SrTiO2Se (P4mm)

SrTiO2Se was derived from PbTiO2S (P4mm; itself made from PbTiO3 by substitution) by replacing S by Se, then replacing Pb by Sr.

PBEsol: plane-wave DFT (VASP), gave the structure
G0W0@PBE: many-body GW (VASP), at the PBEsol geometry
MACE-MPA-0: machine-learned potential, relaxed for itself
r2SCAN: meta-GGA DFT (GPAW), at the PBEsol geometry

Computing times, on virtual CPUs of a shared server
Method | k-points | One run
PBEsol (VASP) | 7×7×4 | not given
r2SCAN (GPAW) | 7×7×4 | 3.2 min on 2 CPUs
HSE06 (VASP) | 4×4×2 | not given
G0W0@PBE (VASP) | 3×3×2 | not given
MACE-MPA-0 | n/a | under 1 s on 1 CPU
One run is the wall time to compute the 5-atom cell from scratch, at fixed geometry with those k-points, plus any analysis of its bands, orbitals and charges, which differs between methods.

The G0W0@PBE gap is rough, as its k-mesh is coarse. A static permittivity above about 25 can be sensitive to the pseudopotential for Ti. Programs then differ by 10 to 40%, and two that agree can share an error. In PBEsol, the conduction edge lies off the points of symmetry and was only roughly located, which at times puts the electron mass 10% or more off.

Band gap (eV): PBEsol gives 1.23, G0W0@PBE gives 2.88, r2SCAN gives 1.53
Formation energy (eV/atom): PBEsol gives −2.596, MACE-MPA-0 gives −2.614
Volume per atom (Å³): PBEsol gives 17.25, MACE-MPA-0 gives 18.13
Mean static permittivity: PBEsol gives 388.3
Harmonic-mean electron mass (m_e): PBEsol gives 0.622, r2SCAN gives 0.655
Harmonic-mean hole mass (m_e): PBEsol gives 0.89, r2SCAN gives 0.94
Mean electronic permittivity: PBEsol gives 6.42

In PBEsol the gap is indirect; the valence edge is mainly Se p; the conduction edge is mainly Ti d.

At 0 K, PBEsol finds it unstable against strain, though local-orbital LDA in the program SIESTA finds no imaginary vibration at the zone centre.

The crystal is tetragonal (P4mm). Its primitive cell in POSCAR format:
SrTiO2Se
1.0
3.8285 0 0
0 3.8285 0
0 0 5.8844
O Se Ti Sr
2 1 1 1
Direct
0 0.5 0.4811
0.5 0 0.4811
0.5 0.5 0.9613
0.5 0.5 0.5571
0 0 0.2095

Sr has 4 O at 2.49 Å; Ti has 4 O at 1.97 and 1 Se at 2.38 Å.